Tetragonal Sr2Au4InSi3 from first principles

The starting structure is a calculated one from the Alexandria database (agm004521818).

Method
We optimised the atoms and lattice with plane-wave r2SCAN in VASP, keeping the symmetry. We then ran the hybrid HSE06 (VASP) on the result. For comparison we relaxed it with the machine-learned potential PET-OMat-S and r2SCAN-L (VASP).

Computing times, on virtual CPUs of a shared Intel Xeon server
Method | k-points | One run
r2SCAN (VASP) | 7×7×3 | not given
r2SCAN (GPAW) | 7×7×3 | 5.4 min on 8 CPUs
SCAN (VASP) | 7×7×3 | not given
r2SCAN-L (VASP) | 7×7×3 | not given
HSE06 (VASP) | 8×8×4 | not given
PET-OMat-S | n/a | under 1 s on 1 CPU
One run is the wall time to compute the 10-atom cell from scratch, at fixed geometry with those k-points, plus any analysis of its bands, orbitals and charges, which differs between methods. HSE06 (VASP) takes its exact exchange from every second k-point along each axis.

HSE06 tends to make a metal's bands too wide and its moments too large, so a GGA is often nearer to measurement. r2SCAN-L is an orbital-free form of r2SCAN, which takes the density's Laplacian in place of the kinetic energy density. The density of states is a broadened average over interpolated bands, and can be 20% or more from the value at the Fermi level itself.

Structure
The crystal is tetragonal (P-4m2). Its primitive cell in fractional coordinates:
a, b, c = 4.39, 4.39, 10.914 Å; α, β, γ = 90°, 90°, 90°
Si 0 0 0.5
Si 0.5 0 0.8755
Si 0 0.5 0.1245
Sr 0.5 0 0.2388
Sr 0 0.5 0.7612
In 0.5 0.5 0.5
Au 0 0 0
Au 0.5 0.5 0
Au 0.5 0 0.6503
Au 0 0.5 0.3497

Stability
At 0 K, PET-OMat-S finds no imaginary vibration in a supercell of 40 atoms.

Properties
Property | r2SCAN | PET-OMat-S | r2SCAN-L | HSE06
Formation energy (eV/atom) | −0.529 | −0.490 | −0.429 | n/a
Bulk modulus (GPa) | n/a | 76 | n/a | n/a
Density of states within 0.4 eV of E_F (states/eV per atom) | 0.37 | n/a | 0.40 | 0.32